Relaxed structures: Co3Pd

Biaxial strain was applied to Co3Pd in the (010) plane. Positive strain is tensile. Indices refer to the conventional cell of the ordered crystal (Imm2). On the hexagonal axes of the simpler crystal in which Co and Pd aren't told apart, (010) is of the type {0001}. The atoms and the rest of the lattice relaxed, so that the only stress is the imposed one.

Co3Pd (Imm2), -1.2% biaxial strain in the (010) plane, spin-polarized, relaxed in PBEsol (VASP):
{"group": "Imm2", "cell": {"a": 2.534, "b": 8.258, "c": 4.347}, "sites": [["Co", "2a", 0, 0, 0.6697], ["Co", "4d", 0, 0.2568, 0.3277], ["Pd", "2b", 0, 0.5, 0.675]]}

Co3Pd (Imm2), -2.4% biaxial strain in the (010) plane, spin-polarized, relaxed in PBEsol (VASP):
{"group": "Imm2", "cell": {"a": 2.503, "b": 8.32, "c": 4.294}, "sites": [["Co", "2a", 0, 0, 0.6702], ["Co", "4d", 0, 0.257, 0.3273], ["Pd", "2b", 0, 0.5, 0.6752]]}

Co3Pd (Imm2), -3.6% biaxial strain in the (010) plane, spin-polarized, relaxed in PBEsol (VASP):
{"group": "Imm2", "cell": {"a": 2.472, "b": 8.383, "c": 4.241}, "sites": [["Co", "2a", 0, 0, 0.3292], ["Co", "4d", 0, 0.2573, 0.6731], ["Pd", "2b", 0, 0.5, 0.3246]]}

Co3Pd (Imm2), -3.6% biaxial strain in the (010) plane, other dimensions held, spin-polarized, relaxed in PBEsol (VASP):
{"group": "Imm2", "cell": {"a": 2.472, "b": 8.197, "c": 4.241}, "sites": [["Co", "2a", 0, 0, 0.3301], ["Co", "4d", 0, 0.2569, 0.6725], ["Pd", "2b", 0, 0.5, 0.325]]}
